Relaxed structures from a DFT study of Ag on La's site in La2O3 (P-3m1)

They can include metastable forms and reference structures, such as a clean host or a free molecule. Learned potentials proposed many of the starting structures, and made any amorphous part.

A periodic cell (AgLa47O72), relaxed in r2SCAN:
120
Lattice="-11.8058 -6.8161 0 0 -13.6322 0 -7.8705 0 12.2532" pbc="T T T"
O -5.924 -17.037 0.01
O -7.88 -13.633 0.01
O -9.847 -10.215 0.004
O -7.862 -6.831 0.017
O -0.008 -6.785 0.014
O -9.982 -17.114 0.223
La -9.793 -14.682 1.484
La -5.874 -14.744 1.506
La -11.815 -11.361 1.5
La -7.848 -11.333 1.491
La -3.886 -11.323 1.5
La -9.881 -7.987 1.482
La -5.927 -7.952 1.494
La -2.031 -7.957 1.473
La -7.786 -4.543 1.489
La -3.915 -4.526 1.49
La -1.925 -1.079 1.503
Ag -10.993 -17.693 1.925
O -11.832 -15.899 2.06
O -7.863 -15.897 2.137
O -9.863 -5.689 2.066
O -9.824 -12.462 2.163
O -5.881 -12.479 2.151
O -2.089 -12.546 2.161
O -11.812 -9.107 2.204
O -7.889 -9.081 2.17
O -3.965 -9.057 2.201
O -5.879 -5.677 2.165
O -1.977 -5.673 2.161
O -3.912 -2.253 2.152
O -11.716 -18.106 3.774
O -13.761 -14.755 3.929
O -5.908 -14.767 3.948
O -9.843 -14.75 3.903
O -7.851 -11.351 3.943
O -9.844 -7.928 3.944
O -7.875 -4.556 3.913
O -3.939 -4.53 3.945
O -11.802 -11.364 3.962
O -3.939 -11.321 3.981
O -13.76 -7.939 3.99
O -5.922 -7.944 3.962
La -13.745 -19.268 4.496
La -7.882 -15.906 4.595
La -11.811 -15.845 4.637
La -13.776 -12.48 4.6
La -9.818 -12.474 4.613
La -5.892 -12.489 4.601
La -11.806 -9.091 4.621
La -7.883 -9.086 4.608
La -3.935 -9.058 4.618
La -9.82 -5.693 4.645
La -5.893 -5.677 4.616
La -3.926 -2.264 4.598
O -13.674 -17.013 6.055
O -9.874 -17.04 6.058
O -11.796 -13.655 6.102
O -7.892 -13.626 6.104
O -3.974 -13.609 6.138
O -13.787 -10.233 6.093
O -9.819 -10.224 6.102
O -7.9 -6.808 6.118
O -3.934 -6.823 6.106
O -11.787 -6.68 6.056
O -5.931 -3.44 6.106
O -5.916 -10.213 6.17
La -13.772 -14.76 7.625
La -9.847 -14.742 7.642
La -15.75 -11.375 7.619
La -11.809 -11.348 7.623
La -13.814 -7.92 7.592
La -9.832 -7.927 7.636
La -7.865 -4.551 7.63
La -11.835 -4.528 7.625
La -5.92 -1.132 7.621
La -15.806 -18.201 7.652
La -7.886 -11.35 7.66
La -5.928 -7.994 7.668
O -15.746 -9.101 8.241
O -11.825 -9.055 8.21
O -15.733 -15.916 8.297
O -11.815 -15.887 8.29
O -13.777 -12.499 8.269
O -9.846 -12.477 8.308
O -5.94 -12.502 8.324
O -7.897 -9.087 8.328
O -5.905 -5.728 8.291
O -13.825 -5.645 8.292
O -9.853 -5.648 8.269
O -7.89 -2.276 8.254
O -11.828 -11.362 10.037
O -17.691 -7.965 10.038
O -13.824 -7.916 10.022
O -9.849 -7.909 10.039
O -7.862 -4.584 10.049
O -13.791 -14.765 10.072
O -9.869 -14.745 10.056
O -15.757 -11.372 10.061
O -7.899 -11.359 10.125
O -11.842 -4.535 10.078
O -15.828 -18.163 10.166
O -17.73 -14.837 10.165
La -15.703 -15.884 10.727
La -11.794 -15.886 10.737
La -17.724 -12.515 10.731
La -13.766 -12.479 10.729
La -15.743 -9.093 10.711
La -11.829 -9.071 10.699
La -13.811 -5.679 10.727
La -9.856 -5.654 10.724
La -7.885 -2.272 10.718
La -17.804 -19.378 10.821
La -9.855 -12.483 10.801
La -7.979 -9.112 10.826
O -10.091 -10.031 12.087
O -7.848 -0.285 12.095
O -11.831 -13.627 12.188
O -13.823 -10.192 12.218
O -11.815 -6.813 12.249
O -9.847 -3.444 12.209

A periodic cell (AgLa47O72, charge +2), relaxed in r2SCAN:
120
Lattice="-11.8058 -6.8161 0 0 -13.6322 0 -7.8705 0 12.2532" pbc="T T T"
O -5.913 -17.022 0.003
O -11.803 -13.585 0.002
O -7.881 -13.61 0.011
O -9.861 -10.213 0.004
O -7.851 -6.824 0.015
O -1.934 -3.35 0.033
O -3.874 -13.549 0.103
O -5.846 -10.255 0.058
O -9.938 -17.113 0.22
O -0.773 -12.827 0.72
La -3.989 -11.261 1.387
La -1.963 -1.234 1.432
La -9.79 -14.689 1.505
La -5.87 -14.723 1.514
La -11.802 -11.373 1.524
La -7.859 -11.348 1.517
La -9.837 -7.998 1.53
La -2.025 -7.97 1.472
La -5.923 -7.939 1.511
La -3.92 -4.553 1.507
La -7.779 -4.521 1.508
Ag -11.008 -17.729 1.884
O -11.828 -15.922 2.024
O -9.83 -5.698 2.068
O -7.847 -15.873 2.153
O -9.823 -12.467 2.198
O -5.891 -12.457 2.163
O -11.805 -9.105 2.198
O -7.881 -9.087 2.178
O -3.979 -9.059 2.202
O -5.876 -5.676 2.18
O -1.971 -5.683 2.165
O -3.933 -2.282 2.157
O -11.853 -18.193 3.679
O -3.754 -11.428 3.782
O -13.778 -7.78 3.823
O -13.755 -14.779 3.921
O -9.851 -14.763 3.924
O -9.836 -7.933 3.949
O -7.877 -4.541 3.934
O -5.887 -14.741 3.958
O -7.836 -11.359 3.976
O -11.81 -11.347 3.999
O -5.912 -7.954 3.974
O -3.927 -4.526 3.962
La -11.808 -15.891 4.608
La -7.859 -15.889 4.599
La -13.781 -12.507 4.599
La -9.819 -12.474 4.633
La -5.828 -12.464 4.581
La -11.833 -9.053 4.604
La -7.874 -9.087 4.625
La -3.922 -9.101 4.593
La -9.84 -5.674 4.616
La -5.889 -5.682 4.623
La -3.906 -2.244 4.589
La -13.736 -19.275 4.816
O -9.948 -17.091 6.042
O -11.809 -6.689 6.049
O -15.682 -20.363 6.109
O -13.698 -17.061 6.067
O -11.813 -13.686 6.113
O -7.856 -13.647 6.138
O -5.782 -10.265 6.106
O -9.816 -10.196 6.111
O -13.81 -10.089 6.071
O -7.902 -6.796 6.122
O -3.925 -6.845 6.1
O -5.913 -3.407 6.124
La -13.761 -14.725 7.617
La -9.864 -14.733 7.64
La -7.869 -11.366 7.649
La -15.775 -11.327 7.616
La -11.798 -11.324 7.601
La -9.798 -7.951 7.627
La -7.866 -4.576 7.61
La -5.959 -1.117 7.633
La -15.774 -18.165 7.708
La -5.881 -7.976 7.661
La -13.818 -7.942 7.671
La -11.785 -4.52 7.685
O -13.796 -12.453 8.233
O -9.845 -12.469 8.25
O -11.811 -9.041 8.229
O -15.701 -15.885 8.333
O -11.818 -15.886 8.318
O -5.904 -12.494 8.344
O -15.796 -9.057 8.295
O -7.844 -9.096 8.294
O -9.837 -5.677 8.298
O -5.896 -5.714 8.292
O -13.785 -5.647 8.319
O -7.906 -2.296 8.261
O -11.841 -11.352 10.013
O -13.753 -14.712 10.099
O -9.861 -14.74 10.086
O -15.758 -11.331 10.076
O -7.877 -11.343 10.104
O -17.77 -7.926 10.123
O -13.837 -7.935 10.082
O -9.806 -7.939 10.055
O -7.867 -4.569 10.051
O -11.793 -4.525 10.128
O -15.792 -18.136 10.179
O -17.715 -14.827 10.167
La -11.802 -15.889 10.734
La -17.716 -12.51 10.742
La -13.793 -12.437 10.694
La -15.801 -9.055 10.742
La -11.813 -9.057 10.693
La -9.828 -5.701 10.741
La -7.909 -2.332 10.684
La -17.739 -19.296 10.805
La -15.671 -15.845 10.753
La -9.866 -12.436 10.776
La -7.924 -9.108 10.815
La -13.782 -5.673 10.761
O -10.169 -10.073 12.152
O -11.805 -6.816 12.247
O -7.878 -0.187 12.154

A periodic cell (AgLa47O72, charge -4), relaxed in r2SCAN:
120
Lattice="-11.8058 -6.8161 0 0 -13.6322 0 -7.8705 0 12.2532" pbc="T T T"
O -9.326 -16.763 0.022
O -3.905 -13.634 0.021
O -2.465 -9.918 0.023
O -11.818 -7.397 0.026
O -7.884 -6.786 0.02
O -0.019 -6.842 0.024
O -1.983 -3.512 0.001
O -5.806 -3.367 0
Ag -11.807 -18.171 0.912
La -7.871 -11.36 1.518
La -3.936 -4.544 1.516
La -9.834 -14.86 1.573
La -5.845 -14.744 1.552
La -11.813 -11.422 1.552
La -3.86 -11.309 1.574
La -1.978 -8.025 1.577
La -9.92 -7.911 1.575
La -5.952 -7.913 1.55
La -7.928 -4.498 1.574
La -1.9 -1.107 1.575
O -9.813 -12.529 2.19
O -5.887 -12.458 2.192
O -7.91 -9.094 2.191
O -1.989 -5.708 2.205
O -5.917 -5.648 2.204
O -3.9 -2.275 2.205
O -7.78 -15.851 2.3
O -11.806 -9.192 2.302
O -4.026 -9.035 2.302
O -11.808 -15.714 2.354
O -2.134 -12.593 2.352
O -9.673 -5.773 2.351
O -5.824 -14.72 4
O -11.805 -11.453 4
O -7.87 -11.359 3.979
O -5.984 -7.907 4
O -3.936 -4.543 3.961
O -13.829 -14.774 4.058
O -9.783 -14.776 4.059
O -3.958 -11.307 4.061
O -13.741 -7.994 4.056
O -9.875 -7.994 4.061
O -7.849 -4.493 4.055
La -13.812 -19.334 4.646
La -11.809 -15.859 4.649
La -9.823 -12.516 4.643
La -5.894 -12.474 4.647
La -7.896 -9.09 4.645
La -9.799 -5.698 4.646
La -7.803 -15.87 4.701
La -13.802 -12.51 4.652
La -11.811 -9.164 4.702
La -3.999 -9.045 4.702
La -5.902 -5.649 4.65
La -3.91 -2.288 4.651
O -11.806 -18.175 4.81
O -7.814 -13.62 6.142
O -13.806 -10.281 6.13
O -9.857 -10.28 6.141
O -5.943 -10.18 6.141
O -3.972 -6.756 6.131
O -5.837 -3.406 6.131
O -11.816 -13.652 6.16
O -15.716 -6.814 6.161
O -7.883 -6.795 6.16
O -13.965 -16.91 6.285
O -11.824 -7.044 6.286
O -9.627 -3.305 6.283
La -11.805 -4.543 7.523
La -13.771 -14.79 7.646
La -7.872 -11.359 7.637
La -13.756 -7.937 7.647
La -7.893 -4.534 7.647
La -15.731 -18.126 7.66
La -9.801 -14.801 7.663
La -15.741 -11.359 7.669
La -11.787 -11.419 7.688
La -9.886 -7.964 7.658
La -5.965 -7.937 7.689
La -5.861 -1.087 7.688
O -11.789 -15.932 8.262
O -15.789 -15.84 8.319
O -13.783 -12.494 8.32
O -9.825 -12.522 8.299
O -5.886 -12.468 8.297
O -11.834 -9.158 8.319
O -15.738 -9.095 8.321
O -7.902 -9.084 8.297
O -9.872 -5.678 8.264
O -5.898 -5.67 8.321
O -13.756 -5.649 8.263
O -7.793 -2.26 8.322
O -7.87 -11.357 9.957
O -15.737 -18.168 10.078
O -17.78 -14.762 10.109
O -9.836 -14.771 10.08
O -13.691 -14.746 10.069
O -15.741 -11.358 10.106
O -11.776 -11.421 10.109
O -17.67 -7.892 10.109
O -13.833 -7.89 10.069
O -9.845 -7.948 10.077
O -7.893 -4.624 10.071
O -11.807 -4.542 10.06
La -11.774 -15.919 10.746
La -9.869 -5.696 10.747
La -13.775 -5.643 10.747
La -17.729 -19.256 10.835
La -15.716 -15.855 10.757
La -17.721 -12.508 10.773
La -13.755 -12.498 10.771
La -9.782 -12.503 10.836
La -15.747 -9.068 10.772
La -11.859 -9.086 10.757
La -7.907 -9.129 10.832
La -7.845 -2.316 10.758
O -15.662 -13.598 12.239
O -17.72 -10.309 12.241
O -13.842 -10.17 12.241
O -11.888 -6.75 12.252

A periodic cell (AgLa47O72, charge -1, atomic moments summing to 0.9 μB), relaxed in r2SCAN:
120
Lattice="-11.8058 -6.8161 0 0 -13.6322 0 -7.8705 0 12.2532" pbc="T T T"
O -7.876 -13.632 0.008
O -5.908 -3.412 0.014
O -9.814 -17.019 0.057
La -5.875 -14.756 1.507
La -9.804 -14.727 1.506
La -11.815 -11.374 1.508
La -7.855 -11.348 1.495
La -3.88 -11.34 1.51
La -9.874 -7.983 1.497
La -5.926 -7.953 1.509
La -2.017 -7.963 1.494
La -7.821 -4.538 1.51
La -3.924 -4.536 1.502
La -1.928 -1.088 1.514
Ag -11.09 -17.756 1.864
O -11.834 -15.815 2.114
O -9.785 -5.744 2.112
O -7.851 -15.896 2.171
O -9.828 -12.48 2.171
O -5.883 -12.486 2.155
O -2.065 -12.546 2.169
O -11.812 -9.116 2.205
O -7.887 -9.091 2.176
O -3.965 -9.069 2.202
O -5.889 -5.68 2.179
O -1.978 -5.681 2.176
O -3.914 -2.263 2.165
O -9.832 -14.759 3.941
O -7.857 -11.36 3.946
O -7.869 -4.549 3.949
O -11.75 -18.135 3.979
O -13.782 -14.763 3.963
O -5.899 -14.767 3.955
O -11.805 -11.377 3.968
O -3.941 -11.334 3.979
O -13.761 -7.954 3.992
O -9.849 -7.957 3.966
O -5.927 -7.946 3.97
O -3.939 -4.538 3.959
La -13.75 -19.284 4.524
La -11.808 -15.867 4.616
La -7.873 -15.905 4.618
La -13.778 -12.491 4.617
La -9.822 -12.487 4.616
La -5.895 -12.492 4.608
La -11.808 -9.104 4.633
La -7.881 -9.095 4.618
La -3.948 -9.073 4.632
La -9.825 -5.697 4.617
La -5.897 -5.681 4.627
La -3.93 -2.269 4.612
O -13.756 -17.01 6.117
O -9.827 -17.025 6.117
O -11.797 -13.641 6.123
O -7.876 -13.621 6.115
O -3.969 -13.621 6.14
O -13.781 -10.241 6.108
O -9.82 -10.247 6.114
O -5.921 -10.225 6.146
O -11.791 -6.782 6.113
O -7.886 -6.826 6.131
O -3.946 -6.822 6.12
O -5.918 -3.423 6.114
La -15.774 -18.195 7.647
La -13.789 -14.783 7.631
La -9.849 -14.758 7.642
La -15.747 -11.373 7.627
La -11.805 -11.377 7.641
La -13.784 -7.936 7.599
La -9.835 -7.942 7.637
La -11.825 -4.538 7.614
La -7.878 -4.541 7.624
La -5.9 -1.126 7.634
La -7.877 -11.362 7.664
La -5.935 -7.976 7.664
O -11.812 -9.091 8.241
O -15.759 -15.916 8.303
O -11.82 -15.9 8.287
O -13.781 -12.512 8.28
O -9.834 -12.49 8.32
O -5.928 -12.498 8.331
O -15.735 -9.101 8.257
O -7.892 -9.104 8.329
O -13.798 -5.665 8.284
O -9.853 -5.662 8.267
O -5.908 -5.704 8.283
O -7.875 -2.264 8.266
O -13.803 -7.931 10.028
O -9.84 -7.919 10.046
O -7.87 -4.572 10.042
O -15.784 -18.185 10.123
O -17.739 -14.798 10.121
O -13.799 -14.781 10.08
O -9.874 -14.761 10.062
O -15.749 -11.373 10.064
O -11.823 -11.387 10.058
O -7.886 -11.365 10.131
O -17.682 -7.958 10.054
O -11.829 -4.541 10.064
La -15.753 -15.91 10.744
La -11.809 -15.902 10.737
La -17.729 -12.504 10.731
La -13.773 -12.5 10.735
La -15.735 -9.092 10.723
La -11.812 -9.09 10.711
La -13.792 -5.687 10.729
La -9.848 -5.664 10.726
La -7.88 -2.268 10.722
La -17.77 -19.349 10.825
La -9.835 -12.493 10.813
La -7.94 -9.115 10.826
O -10.07 -10.051 12.096
O -7.855 -0.274 12.099
O -11.825 -13.642 12.213
O -13.823 -10.201 12.229
O -15.707 -6.847 12.249
O -11.824 -6.807 12.248
O -7.876 -6.769 12.241
O -9.847 -3.456 12.227
O -17.714 -10.245 12.251

A periodic cell (AgLa47O72, charge +1, atomic moments summing to 0.9 μB), relaxed in r2SCAN:
120
Lattice="-11.8058 -6.8161 0 0 -13.6322 0 -7.8705 0 12.2532" pbc="T T T"
O -9.764 -17.019 0.02
O -1.937 -3.365 0.025
O -3.858 -13.562 0.112
O -5.84 -10.26 0.051
O -0.755 -12.832 0.732
La -3.991 -11.271 1.387
La -1.965 -1.249 1.429
La -9.799 -14.734 1.511
La -5.872 -14.741 1.503
La -11.801 -11.39 1.516
La -7.862 -11.367 1.505
La -9.831 -7.997 1.526
La -2.01 -7.988 1.478
La -5.919 -7.947 1.504
La -3.925 -4.567 1.497
La -7.808 -4.526 1.509
Ag -11.09 -17.789 1.79
O -11.822 -15.839 2.069
O -9.741 -5.757 2.103
O -7.834 -15.881 2.171
O -9.824 -12.486 2.187
O -5.893 -12.47 2.152
O -11.808 -9.119 2.184
O -7.877 -9.1 2.163
O -3.98 -9.072 2.199
O -5.881 -5.686 2.176
O -1.969 -5.698 2.157
O -3.93 -2.294 2.153
O -3.753 -11.447 3.784
O -13.782 -7.788 3.816
O -11.878 -18.218 3.85
O -13.769 -14.788 3.939
O -9.835 -14.773 3.947
O -5.876 -14.745 3.942
O -11.809 -11.36 3.982
O -7.842 -11.369 3.959
O -9.841 -7.967 3.953
O -5.913 -7.962 3.964
O -7.866 -4.537 3.956
O -3.924 -4.539 3.953
La -11.804 -15.92 4.567
La -7.849 -15.891 4.611
La -13.776 -12.517 4.596
La -9.822 -12.489 4.623
La -5.836 -12.473 4.575
La -11.837 -9.066 4.6
La -7.869 -9.099 4.617
La -3.928 -9.118 4.595
La -9.849 -5.683 4.566
La -5.889 -5.692 4.614
La -3.91 -2.255 4.588
La -13.732 -19.291 4.84
O -15.717 -20.408 6.114
O -9.902 -17.082 6.083
O -13.757 -17.049 6.101
O -11.808 -13.662 6.122
O -7.841 -13.634 6.127
O -5.802 -10.278 6.079
O -9.818 -10.222 6.107
O -13.804 -10.112 6.066
O -11.813 -6.786 6.079
O -7.886 -6.819 6.118
O -3.926 -6.839 6.093
O -5.892 -3.395 6.105
La -13.766 -14.747 7.607
La -9.86 -14.746 7.624
La -11.792 -11.359 7.596
La -7.864 -11.378 7.646
La -15.77 -11.325 7.605
La -9.804 -7.968 7.611
La -5.89 -7.96 7.637
La -7.875 -4.569 7.582
La -5.939 -1.111 7.626
La -15.757 -18.162 7.684
La -13.793 -7.97 7.662
La -11.772 -4.53 7.663
O -13.801 -12.468 8.233
O -11.798 -9.082 8.239
O -15.721 -15.885 8.312
O -11.814 -15.898 8.301
O -9.833 -12.484 8.255
O -5.897 -12.489 8.338
O -15.788 -9.064 8.296
O -7.841 -9.111 8.282
O -13.764 -5.672 8.274
O -9.832 -5.694 8.28
O -5.897 -5.692 8.268
O -7.894 -2.289 8.253
O -11.834 -11.382 10.015
O -9.802 -7.954 10.049
O -7.876 -4.564 10.029
O -15.746 -18.16 10.116
O -17.722 -14.791 10.101
O -9.857 -14.753 10.082
O -13.751 -14.73 10.091
O -7.869 -11.351 10.105
O -15.751 -11.338 10.066
O -13.817 -7.954 10.068
O -17.761 -7.925 10.115
O -11.782 -4.535 10.095
La -15.714 -15.873 10.746
La -11.807 -15.907 10.722
La -17.721 -12.505 10.728
La -13.799 -12.462 10.686
La -15.794 -9.057 10.734
La -11.801 -9.082 10.688
La -13.767 -5.688 10.74
La -9.821 -5.714 10.727
La -7.897 -2.334 10.669
La -17.705 -19.271 10.795
La -9.852 -12.445 10.775
La -7.886 -9.109 10.794
O -13.762 -17.034 12.241
O -15.743 -13.618 12.246
O -17.727 -10.243 12.235
O -10.166 -10.104 12.16
O -15.702 -6.836 12.225
O -11.818 -6.815 12.229
O -7.862 -6.767 12.214
O -7.866 -0.185 12.15

A periodic cell (AgLa47O72, charge +3, atomic moments summing to 0.9 μB), relaxed in r2SCAN:
120
Lattice="-11.8058 -6.8161 0 0 -13.6322 0 -7.8705 0 12.2532" pbc="T T T"
O -5.9 -17.015 0.008
O -11.799 -13.584 0.009
O -7.875 -13.597 0.016
O -9.86 -10.189 0.016
O -7.847 -6.82 0.021
O -5.853 -10.253 0.056
O -1.946 -3.338 0.054
O -9.931 -17.107 0.222
O -3.766 -13.499 0.153
O -0.674 -12.78 0.757
La -3.999 -11.258 1.407
La -9.788 -14.679 1.507
La -5.888 -14.725 1.528
La -11.802 -11.358 1.532
La -7.854 -11.354 1.524
La -9.786 -8.019 1.542
La -2.012 -7.951 1.479
La -5.909 -7.936 1.511
La -3.927 -4.555 1.513
La -7.777 -4.526 1.506
La -2.012 -1.266 1.455
Ag -10.99 -17.711 1.891
O -11.825 -15.92 2.019
O -9.852 -5.706 2.046
O -7.846 -15.873 2.151
O -9.826 -12.455 2.199
O -5.889 -12.461 2.168
O -11.802 -9.069 2.175
O -7.865 -9.091 2.187
O -3.959 -9.046 2.191
O -5.876 -5.677 2.18
O -1.97 -5.678 2.165
O -3.946 -2.282 2.168
O -11.856 -18.192 3.664
O -3.76 -11.414 3.801
O -13.79 -7.773 3.818
O -13.743 -14.768 3.916
O -9.851 -14.752 3.925
O -9.82 -7.935 3.937
O -7.884 -4.544 3.925
O -5.896 -14.738 3.966
O -7.833 -11.36 3.988
O -11.815 -11.325 3.996
O -5.904 -7.954 3.969
O -3.93 -4.52 3.968
La -11.805 -15.883 4.615
La -7.869 -15.895 4.601
La -13.786 -12.5 4.601
La -9.826 -12.46 4.633
La -5.824 -12.458 4.59
La -7.861 -9.086 4.643
La -3.913 -9.082 4.594
La -11.829 -9.028 4.595
La -9.843 -5.679 4.618
La -5.89 -5.687 4.624
La -3.915 -2.24 4.608
La -13.735 -19.266 4.826
O -9.941 -17.083 6.047
O -11.8 -6.687 6.027
O -15.68 -20.36 6.109
O -13.677 -17.049 6.075
O -11.812 -13.677 6.117
O -9.819 -10.178 6.116
O -5.782 -10.249 6.117
O -13.806 -10.08 6.085
O -7.905 -6.795 6.119
O -3.924 -6.842 6.097
O -5.92 -3.402 6.128
O -7.87 -13.644 6.178
La -13.738 -14.71 7.628
La -9.841 -14.71 7.648
La -7.864 -11.362 7.65
La -15.791 -11.321 7.615
La -11.83 -11.293 7.571
La -9.793 -7.955 7.636
La -7.869 -4.581 7.608
La -5.966 -1.107 7.641
La -15.753 -18.147 7.703
La -5.869 -7.978 7.668
La -13.826 -7.934 7.673
La -11.771 -4.505 7.688
O -13.814 -12.444 8.234
O -11.815 -9.02 8.238
O -15.676 -15.868 8.343
O -11.781 -15.865 8.345
O -5.884 -12.479 8.346
O -9.873 -12.438 8.256
O -7.836 -9.101 8.31
O -15.809 -9.045 8.307
O -9.836 -5.682 8.305
O -5.903 -5.717 8.299
O -13.768 -5.638 8.315
O -7.905 -2.302 8.283
O -11.885 -11.318 9.983
O -13.719 -14.69 10.129
O -9.803 -14.695 10.146
O -7.879 -11.365 10.116
O -15.776 -11.32 10.078
O -9.8 -7.95 10.074
O -13.836 -7.926 10.088
O -7.868 -4.573 10.062
O -11.779 -4.51 10.133
O -15.767 -18.119 10.174
O -17.703 -14.832 10.177
O -17.791 -7.901 10.159
La -11.778 -15.886 10.743
La -17.719 -12.52 10.746
La -13.825 -12.411 10.69
La -9.943 -12.361 10.703
La -15.802 -9.044 10.745
La -11.821 -9.037 10.699
La -9.827 -5.714 10.746
La -7.889 -2.366 10.687
La -17.696 -19.263 10.78
La -15.646 -15.83 10.759
La -7.91 -9.112 10.818
La -13.765 -5.662 10.76
O -10.157 -10.146 12.116
O -11.799 -6.808 12.241
O -7.891 -0.085 12.239

A periodic cell (AgLa47O72, charge -2), relaxed in r2SCAN:
120
Lattice="-11.8058 -6.8161 0 0 -13.6322 0 -7.8705 0 12.2532" pbc="T T T"
O -11.813 -13.67 0.027
O -3.88 -13.626 0.024
O -7.885 -6.784 0.027
La -9.848 -14.829 1.514
La -5.863 -14.761 1.498
La -11.802 -11.387 1.5
La -7.858 -11.361 1.486
La -3.862 -11.345 1.514
La -1.948 -7.998 1.516
La -9.867 -7.906 1.514
La -5.911 -7.93 1.499
La -7.905 -4.529 1.518
La -3.922 -4.543 1.493
La -1.919 -1.102 1.516
Ag -11.793 -18.176 1.748
O -9.82 -12.521 2.145
O -5.874 -12.477 2.146
O -7.883 -9.083 2.146
O -11.801 -15.901 2.225
O -7.831 -15.887 2.174
O -1.957 -12.501 2.226
O -11.792 -9.121 2.175
O -3.955 -9.072 2.176
O -9.82 -5.679 2.226
O -5.907 -5.66 2.166
O -1.962 -5.702 2.169
O -3.9 -2.266 2.167
O -5.861 -14.745 3.938
O -11.791 -11.398 3.941
O -7.859 -11.361 3.931
O -5.929 -7.932 3.938
O -3.923 -4.545 3.948
O -13.779 -14.772 3.965
O -9.814 -14.774 3.956
O -3.929 -11.345 3.956
O -13.752 -7.962 3.964
O -9.837 -7.962 3.959
O -7.854 -4.529 3.965
La -13.802 -19.334 4.611
La -11.796 -15.859 4.61
La -7.833 -15.887 4.632
La -13.765 -12.501 4.611
La -9.819 -12.504 4.599
La -5.889 -12.486 4.601
La -11.796 -9.118 4.63
La -7.868 -9.092 4.6
La -3.955 -9.073 4.632
La -9.789 -5.702 4.611
La -5.892 -5.672 4.61
La -3.919 -2.274 4.61
O -11.796 -18.176 4.786
O -11.784 -13.638 6.099
O -7.839 -13.626 6.103
O -3.928 -13.621 6.097
O -9.824 -10.254 6.111
O -13.757 -10.247 6.101
O -5.912 -10.202 6.104
O -7.868 -6.824 6.102
O -3.949 -6.809 6.104
O -5.872 -3.392 6.101
O -13.994 -16.909 6.217
O -11.797 -7.079 6.219
O -9.597 -3.277 6.218
La -11.795 -4.546 7.504
La -15.732 -18.138 7.639
La -13.794 -14.797 7.629
La -9.794 -14.789 7.639
La -15.73 -11.361 7.626
La -13.721 -7.964 7.631
La -9.86 -7.971 7.639
La -7.871 -4.505 7.629
La -11.779 -11.409 7.657
La -7.86 -11.359 7.656
La -5.938 -7.94 7.656
La -5.858 -1.103 7.657
O -11.795 -15.935 8.219
O -13.739 -5.664 8.221
O -9.854 -5.667 8.221
O -15.789 -15.868 8.336
O -13.775 -12.502 8.277
O -9.801 -12.502 8.315
O -5.902 -12.474 8.312
O -11.797 -9.159 8.332
O -15.717 -9.097 8.278
O -7.874 -9.107 8.317
O -5.89 -5.664 8.278
O -7.797 -2.24 8.334
O -11.796 -4.544 10.039
O -15.712 -18.188 10.063
O -13.728 -14.768 10.067
O -9.847 -14.781 10.062
O -17.752 -14.735 10.082
O -15.73 -11.359 10.067
O -11.795 -11.423 10.08
O -7.86 -11.36 10.119
O -17.643 -7.921 10.081
O -13.781 -7.921 10.069
O -9.826 -7.929 10.061
O -7.877 -4.577 10.067
La -11.786 -15.925 10.714
La -17.704 -12.489 10.736
La -13.765 -12.505 10.736
La -15.721 -9.086 10.737
La -13.751 -5.66 10.713
La -9.851 -5.678 10.714
La -17.709 -19.285 10.809
La -15.755 -15.892 10.752
La -9.798 -12.503 10.808
La -11.792 -9.115 10.751
La -7.878 -9.111 10.808
La -7.837 -2.258 10.751
O -17.495 -16.918 12.12
O -10.037 -10.107 12.122
O -7.856 -0.239 12.119
O -15.7 -13.616 12.222
O -17.7 -10.255 12.222
O -13.789 -10.209 12.222
O -11.821 -6.782 12.245
O -13.719 -3.399 12.241
O -9.841 -3.45 12.243
